Triclinic YLu5WO12 from first principles

This crystal was derived from Y6WO12 (R-3) by replacing 83.3% of the Y by Lu in an ordered pattern.

The DFT code relaxed the cell in r2SCAN, with the DFT code's soft PAW datasets, plane waves to 500 eV, Gaussian smearing of 0.02 eV. That geometry also served for the hybrid HSE06. A copy was also relaxed with PBEsol.

Computing times, on virtual CPUs of a shared AMD EPYC server
Method | k-points | One run
r2SCAN | 4×4×4 | 4.3 min on 1 CPU
PBEsol | 4×4×4 | 2.9 min on 1 CPU
HSE06 | 2×2×2 | 93 s on 1 CPU
One run is the wall time to compute the 19-atom cell from scratch, at fixed geometry with those k-points, plus any analysis of its bands, orbitals and charges, which differs between methods.

Spin-orbit coupling is left out of the properties listed below, though the crystal holds W.

The crystal is triclinic (P1). Its primitive cell in extended XYZ format, in Å:
19
Lattice="4.8297 2.7811 3.0598 -4.8061 2.7669 3.0358 -0.0005 -5.5583 3.0572" pbc="T T T"
O -1.188 1.583 5.503
O 1.238 -1.587 3.66
O 1.972 0.254 5.508
O -2.002 -0.241 3.653
O -0.761 -1.849 5.525
O 0.789 1.847 3.647
O -1.038 -4.353 4.132
O 1.075 4.316 5.034
O -3.207 3.03 4.095
O 3.23 -3.04 5.06
O 4.274 1.215 4.057
O -4.25 -1.251 5.061
Lu -1.395 1.779 3.281
Lu 1.414 -1.785 5.883
Lu 2.254 0.329 3.276
Lu -2.222 -0.327 5.872
Lu 0.85 2.129 5.881
Y -0.827 -2.14 3.253
W 0.027 -0.013 9.144

Property | r2SCAN | HSE06 | PBEsol
Band gap (eV) | 3.10 | 4.37 | 2.73
Formation energy (eV/atom) | −3.609 | n/a | −3.380
Volume per atom (Å³) | 12.89 | n/a | 12.73
Mean static permittivity | 23.5 | n/a | 24.1

In r2SCAN the gap is indirect; the valence edge is mainly O p and Lu f; the conduction edge is mainly W d.

At 0 K, r2SCAN finds no imaginary vibration at the zone centre, though the machine-learned potential PET-OMAD-S finds it unstable, with imaginary vibration at the zone centre (down to 28i cm⁻¹).